Relaxed structures: Cu2ZnSnSe4

Biaxial strain was applied to Cu2ZnSnSe4 in the (001) plane. Positive strain is tensile. The atoms and the rest of the lattice relaxed, so that the only stress is the imposed one.

Cu2ZnSnSe4 (I-4), -0.75% biaxial strain in the (001) plane, relaxed in PBEsol:
{"group": "I-4", "cell": {"a": 5.616, "c": 11.425}, "sites": [["Cu", "2a", 0, 0, 0], ["Cu", "2d", 0, 0.5, 0.75], ["Se", "8g", 0.2288, 0.239, 0.8694], ["Sn", "2b", 0, 0, 0.5], ["Zn", "2c", 0, 0.5, 0.25]]}

Cu2ZnSnSe4 (I-4), +0.75% biaxial strain in the (001) plane, relaxed in PBEsol:
{"group": "I-4", "cell": {"a": 5.701, "c": 11.207}, "sites": [["Cu", "2a", 0, 0, 0], ["Cu", "2d", 0, 0.5, 0.75], ["Se", "8g", 0.2296, 0.2395, 0.8692], ["Sn", "2b", 0, 0, 0.5], ["Zn", "2c", 0, 0.5, 0.25]]}

Cu2ZnSnSe4 (I-4), +1.5% biaxial strain in the (001) plane, relaxed in PBEsol:
{"group": "I-4", "cell": {"a": 5.744, "c": 11.098}, "sites": [["Cu", "2a", 0, 0, 0], ["Cu", "2d", 0, 0.5, 0.75], ["Se", "8g", 0.23, 0.2397, 0.8691], ["Sn", "2b", 0, 0, 0.5], ["Zn", "2c", 0, 0.5, 0.25]]}

Cu2ZnSnSe4 (I-4), +1.5% biaxial strain in the (001) plane, other dimensions held, relaxed in PBEsol:
{"group": "I-4", "cell": {"a": 5.744, "c": 11.316}, "sites": [["Cu", "2a", 0, 0, 0], ["Cu", "2d", 0, 0.5, 0.75], ["Se", "8g", 0.23, 0.2399, 0.8694], ["Sn", "2b", 0, 0, 0.5], ["Zn", "2c", 0, 0.5, 0.25]]}
